Crystal record: Mg4TaO5 (I4/m)

This crystal was modelled from Mg4VO5 (I4/m) by replacing V by Ta.

We optimised the atoms and lattice with plane-wave r2SCAN in our DFT code, keeping the symmetry. For comparison we relaxed it with the hybrid HSE06 (our DFT code) and the machine-learned potential PET-OMat-S.

Computing times, on virtual CPUs of a shared AMD EPYC server
Method | k-points | One run
r2SCAN (our DFT code) | 9×9×9 | 52 s on 1 CPU
rSCAN (VASP) | 9×9×9 | not given
TASK (VASP) | 9×9×9 | not given
HSE06 (our DFT code) | 9×9×9 | 39 s on 8 CPUs
PET-OMat-S | n/a | under 1 s on 1 CPU
One run is the wall time to compute the 10-atom cell from scratch, at fixed geometry with those k-points, plus any analysis of its bands, orbitals and charges, which differs between methods.

HSE06 tends to make a metal's bands too wide and its moments too large, so a GGA is often nearer to measurement. The density of states is a broadened average over interpolated bands, and can be 20% or more from the value at the Fermi level itself.

Property | Method and value
Formation energy (eV/atom) | r2SCAN gives −2.342, HSE06 gives −2.168
Volume per atom (Å³) | r2SCAN gives 9.84, HSE06 gives 9.85, PET-OMat-S gives 10.30
Density of states at E_F (states/eV per atom) | r2SCAN gives 0.51, HSE06 gives 0.20
Highest phonon at Γ (cm⁻¹) | r2SCAN gives 551, HSE06 gives 538, PET-OMat-S gives 505

It has no band gap in r2SCAN, and the states at the Fermi level are mainly Ta d. It has none in HSE06 either.

At 0 K, r2SCAN finds no imaginary vibration at the zone centre, though PBEsol in our DFT code finds it unstable against strain.

The crystal is tetragonal (I4/m). Its primitive cell in fractional coordinates:
a, b, c = 5.275, 5.275, 5.275 Å; α, β, γ = 99.14°, 99.14°, 133.04°
O 0.5 0.5 0
O 0.1095 0.6854 0.7949
O 0.8905 0.3146 0.2051
O 0.3146 0.1095 0.4241
O 0.6854 0.8905 0.5759
Mg 0.1943 0.3937 0.5879
Mg 0.8057 0.6063 0.4121
Mg 0.6063 0.1943 0.8006
Mg 0.3937 0.8057 0.1994
Ta 0 0 0